AuIn3As2Se2 (P-4m2)

AuIn3As2Se2 was built from CuIn3As2Se2 (P-4m2) by replacing Cu by Au.

The geometry is from PBEsol (VASP, 520 eV cutoff) under symmetry constraints. Values from the machine-learned potential PET-OMAD-S and r2SCAN (GPAW) follow a separate relaxation.

Computing times, on virtual CPUs of a shared server
Method | k-points | One run
PBEsol (VASP) | 6×6×2 | not given
r2SCAN (GPAW) | 6×6×2 | 7 min on 6 CPUs
HSE06 (PySCF) | 4×4×1 | not given
PET-OMAD-S | n/a | under 1 s on 1 CPU
One run is the wall time to compute the 8-atom cell from scratch, at fixed geometry with those k-points, plus any analysis of its bands, orbitals and charges, which differs between methods.

A machine-learned potential finds that this structure, once disturbed, distorts and gains at least 37 meV per atom.

The crystal is tetragonal (P-4m2). Its primitive cell in JSON:
{"lattice_angstrom": [[3.035, 0.0, 3.035], [3.035, 0.0, -3.035], [0.0, 12.0343, 0.0]], "species": ["Au", "As", "As", "Se", "Se", "In", "In", "In"], "fractional": [[0.0, 0.0, 0.0], [0.0, 0.5, 0.627], [0.5, 0.0, 0.373], [0.0, 0.5, 0.1182], [0.5, 0.0, 0.8818], [0.5, 0.5, 0.7528], [0.0, 0.0, 0.5], [0.5, 0.5, 0.2472]]}

Au has 4 Se at 2.57 Å.

At 0 K, PBEsol finds a vibration that is very soft or unstable.

Property | Method and value
Formation energy (eV/atom) | PBEsol gives −0.217, PET-OMAD-S gives −0.217, r2SCAN gives −0.383
Volume per atom (Å³) | PBEsol gives 27.71, PET-OMAD-S gives 27.71, r2SCAN gives 28.09
Highest TO phonon at Γ (cm⁻¹) | PBEsol gives 216, PET-OMAD-S gives 215

It has no band gap in PBEsol.